AlIn2B3N6 (Cm)

This crystal was modelled from AlBN2 (Cm; itself made from BN by substitution) by replacing 66.7% of the Al by In in an ordered pattern.

How was it computed?
PBEsol: plane-wave DFT (VASP), gave the structure
HSE06@PBE: hybrid DFT (GPAW), at the PBEsol geometry
MACE-MPA-0: machine-learned potential, relaxed for itself

Computing times, on virtual CPUs of a shared server
Method | k-points | One run
PBEsol (VASP) | 5×6×6 | not given
HSE06@PBE (GPAW) | 3×3×3 | 4 min on 2 CPUs
MACE-MPA-0 | n/a | under 1 s on 1 CPU
One run is the wall time to compute the 12-atom cell from scratch, at fixed geometry with those k-points, plus any analysis of its bands, orbitals and charges, which differs between methods.

Where are the atoms?
{"space_group": "Cm (No. 8)", "abc_angstrom": [6.23, 8.29, 5.117], "angles": [90, 104.79, 90], "sites": [["B", "4b", 0.1557, 0.163, 0.9968], ["B", "2a", 0.6343, 0, 0.9772], ["N", "4b", 0.1088, 0.1543, 0.699], ["N", "2a", 0.5501, 0, 0.6784], ["N", "4b", 0.1728, 0.334, 0.108], ["N", "2a", 0.176, 0, 0.1471], ["In", "4b", 0.2575, 0.3338, 0.5272], ["Al", "2a", 0.2419, 0, 0.5325]]}

What does the calculation predict?
Property | Method and value
Band gap (eV) | PBEsol gives 1.06, HSE06@PBE gives 2.35
Formation energy (eV/atom) | PBEsol gives −0.540, MACE-MPA-0 gives −0.483
Volume per atom (Å³) | PBEsol gives 10.65, MACE-MPA-0 gives 11.17
Bulk modulus (GPa) | MACE-MPA-0 gives 137
Harmonic-mean electron mass (m_e) | PBEsol gives 0.309

In PBEsol the gap is direct in this ordered cell; the valence edge is mainly N p; the conduction edge is mainly N s, In s and N p.

What is known of its stability?
At 0 K, MACE-MPA-0 finds no imaginary vibration at the zone centre. Its PBEsol energy of mixing from AlBN2 and InBN2 in the Cm structure is +5 meV/atom.